Relaxed structures: YHf5N6

One point defect at a time was put into YHf5N6: N vacancy (site 1 of 2); N vacancy (site 2 of 2); Hf vacancy (site 2 of 3). The perfect cell has 36 atoms. Its lattice was held, and the atoms relaxed.

A neutral N vacancy (site 1 of 2) in YHf5N6 (C2/m), 36-atom cell, relaxed in r2SCAN:
35
Lattice="0.9361 -4.8508 5.2884 0.9361 4.8508 5.2884 -7.4697 0 5.3063" pbc="T T T"
Y -0.004 0 0.027
Hf -3.701 0 2.655
N -5.535 0 3.948
Hf -1.835 -3.212 5.278
Y -1.855 0 5.275
Hf -1.835 3.212 5.278
N -3.794 0 6.648
N -3.705 -3.19 6.666
N -0.918 -1.665 6.665
N -0.918 1.665 6.665
N -3.705 3.19 6.666
Hf -0.013 -3.218 7.904
Hf -2.805 -1.615 7.937
Hf 0.003 0 7.905
Hf -2.805 1.615 7.937
Hf -0.013 3.218 7.904
Hf -5.632 -3.229 7.964
Hf -5.628 0 7.972
Hf -5.632 3.229 7.964
N -1.914 -3.171 9.221
N -4.671 -1.682 9.224
N 0.91 -1.628 9.201
N -1.808 0 9.234
N 0.91 1.628 9.201
N -4.671 1.682 9.224
N -1.914 3.171 9.221
Hf -3.738 -3.229 10.596
Hf -6.509 -1.651 10.63
Y -3.746 0 10.592
Hf -6.509 1.651 10.63
Hf -3.738 3.229 10.596
N -0.09 0 11.885
N -5.552 -3.174 11.954
N -5.623 0 11.983
N -5.552 3.174 11.954

A neutral N vacancy (site 1 of 2) in YHf5N6 (C2/m), 36-atom cell, relaxed in PBEsol:
35
Lattice="0.9309 -4.8232 5.2577 0.9309 4.8232 5.2577 -7.4257 0 5.275" pbc="T T T"
Y -0.006 0 0.015
Hf -3.694 0 2.634
N -5.506 0 3.933
Hf -1.837 -3.209 5.257
Y -1.862 0 5.265
Hf -1.837 3.209 5.257
N -3.684 -3.171 6.626
N -6.461 -1.654 6.634
N -0.906 -1.651 6.615
N -3.767 0 6.604
N -6.461 1.654 6.634
N -0.906 1.651 6.615
N -3.684 3.171 6.626
Hf -0.028 -3.185 7.852
Hf -2.785 -1.606 7.898
Hf -5.559 0 7.89
Hf 0.008 0 7.871
Hf -2.785 1.606 7.898
Hf -0.028 3.185 7.852
N -1.887 -3.165 9.169
N -4.659 -1.657 9.168
N 0.907 -1.646 9.157
N -1.801 0 9.179
N 0.907 1.646 9.157
N -4.659 1.657 9.168
N -1.887 3.165 9.169
Hf -3.714 -3.205 10.524
Y -3.72 0 10.53
Hf -3.714 3.205 10.524
Hf -6.459 -1.658 10.58
Hf -6.459 1.658 10.58
N -0.065 0 11.843
N -5.606 0 11.885
Hf -4.656 -1.6 13.167
Hf -4.656 1.6 13.167

A neutral N vacancy (site 2 of 2) in YHf5N6 (C2/m), 36-atom cell, relaxed in r2SCAN:
35
Lattice="0.9361 -4.8508 5.2884 0.9361 4.8508 5.2884 -7.4697 0 5.3063" pbc="T T T"
Hf -0.893 -1.602 2.641
Hf -0.927 1.601 2.652
N 0.042 0.011 3.945
Hf -4.679 -1.616 5.345
Hf 0.902 -1.625 5.309
Y -1.867 0.002 5.289
Hf -4.646 1.576 5.327
N -3.701 -3.205 6.643
N -3.783 -0.003 6.64
N -0.904 -1.67 6.664
N -6.518 1.661 6.696
N -0.899 1.679 6.659
N -3.688 3.19 6.689
Hf -2.816 -4.826 7.945
Hf -2.755 -1.61 7.913
Hf -5.633 0.048 7.906
Hf 0.011 0.025 7.941
Hf -5.594 -3.239 7.953
Hf -2.826 1.583 7.951
N -1.867 -3.2 9.211
N 0.907 -1.664 9.213
N -1.794 0.002 9.233
N -4.7 1.696 9.225
N 0.882 1.66 9.214
N -1.892 3.178 9.206
N -4.602 4.813 9.243
Y -6.522 -4.835 10.581
Hf -0.971 -1.622 10.589
Y -3.736 -0.002 10.588
Hf -6.506 1.594 10.594
Hf -0.941 1.604 10.576
N -0.054 -0.01 11.928
N -5.596 3.19 11.937
N -5.656 0.02 11.965
Hf -4.642 -1.593 13.204

A neutral N vacancy (site 2 of 2) in YHf5N6 (C2/m), 36-atom cell, relaxed in PBEsol:
35
Lattice="0.9309 -4.8232 5.2577 0.9309 4.8232 5.2577 -7.4257 0 5.275" pbc="T T T"
Hf -0.898 -1.591 2.624
Hf -0.924 1.586 2.641
N -0.033 -3.164 3.909
N -5.51 -0.01 3.934
N 0.055 -0.001 3.929
Hf -4.653 -1.609 5.297
Hf 0.876 -1.612 5.309
Y -1.856 0.007 5.253
Hf -4.607 1.557 5.307
N -3.686 -3.185 6.61
N -0.901 -1.656 6.621
N -6.48 -1.646 6.626
N -3.76 -0.009 6.608
N -6.475 1.653 6.639
N -0.895 1.662 6.62
N -3.677 3.172 6.631
Hf -2.716 -1.598 7.846
Hf -2.796 -4.814 7.894
Hf 0.012 0.028 7.9
Hf -5.605 0.063 7.858
Hf -2.799 1.582 7.899
N -1.874 -3.173 9.161
N 0.903 -1.653 9.159
N -1.795 -0.007 9.179
N -4.67 1.666 9.171
N -1.879 3.164 9.159
Y -6.487 -4.814 10.523
Hf -0.95 -1.611 10.532
Y -3.707 0.005 10.529
Hf -6.476 1.598 10.535
Hf -0.935 1.591 10.507
N -5.616 0.015 11.884
N -0.05 -0.005 11.857
Hf -4.616 -1.584 13.138
Hf -4.646 1.578 13.146

A neutral Hf vacancy (site 2 of 3) in YHf5N6 (C2/m), 36-atom cell, relaxed in r2SCAN:
35
Lattice="0.9361 -4.8508 5.2884 0.9361 4.8508 5.2884 -7.4697 0 5.3063" pbc="T T T"
Hf -0.933 -1.612 2.647
Hf -0.933 1.588 2.647
Hf -3.742 -0.051 2.733
N 0.057 -0.005 3.941
Hf -1.91 -3.21 5.318
Y -1.924 -0.028 5.315
Hf -4.668 1.575 5.3
Hf -1.864 3.235 5.325
N -3.63 -3.263 6.739
N -0.904 -1.663 6.669
N -3.754 0.098 6.734
N -0.906 1.656 6.658
N -3.712 3.197 6.673
Hf -2.841 -1.613 7.91
Hf -5.593 -0.051 7.868
Hf 0.003 0.018 7.936
Hf -2.826 1.658 8.021
Hf -5.558 3.237 7.979
N -4.769 1.587 9.15
N -4.645 -4.753 9.155
N -1.896 -3.177 9.233
N -4.687 -1.654 9.216
N 0.91 -1.663 9.202
N -1.809 0 9.243
N 0.912 1.656 9.213
N -1.793 3.161 9.184
Hf -6.536 -1.616 10.564
Y -3.732 0.06 10.589
Hf -6.489 1.64 10.571
Y -6.475 4.822 10.574
N -5.567 -3.177 11.945
N -5.655 0 11.934
N -0.05 -0.005 11.93
N -5.67 3.161 11.993
Hf -4.637 1.658 13.157

A neutral Hf vacancy (site 2 of 3) in YHf5N6 (C2/m), 36-atom cell, relaxed in PBEsol:
35
Lattice="0.9309 -4.8232 5.2577 0.9309 4.8232 5.2577 -7.4257 0 5.275" pbc="T T T"
Hf -0.927 -1.603 2.632
Hf -0.927 1.58 2.632
Hf -3.719 -0.05 2.713
N 0.054 -0.005 3.918
Hf -1.897 -3.194 5.286
Y -1.908 -0.026 5.284
Hf -4.64 1.569 5.269
Hf -1.854 3.216 5.29
N -0.899 -1.653 6.627
N -0.902 1.646 6.617
N -3.69 3.18 6.631
N -3.615 -3.241 6.693
N -3.734 0.091 6.686
Hf -5.562 -0.05 7.826
Hf -2.821 -1.6 7.866
Hf 0.004 0.017 7.889
Hf -5.528 3.223 7.93
Hf -2.808 1.645 7.971
N -4.616 -4.733 9.11
N -4.735 1.583 9.103
N -1.789 3.147 9.137
N -1.883 -3.163 9.179
N 0.907 -1.653 9.152
N -4.659 -1.643 9.165
N -1.801 0.001 9.19
N 0.91 1.646 9.162
Hf -6.496 -1.607 10.506
Y -3.709 0.056 10.527
Hf -6.453 1.629 10.51
Y -6.441 4.797 10.513
N -5.535 -3.163 11.875
N -5.618 0.001 11.864
N -0.047 -0.005 11.861
N -5.629 3.147 11.917
Hf -4.611 1.645 13.083
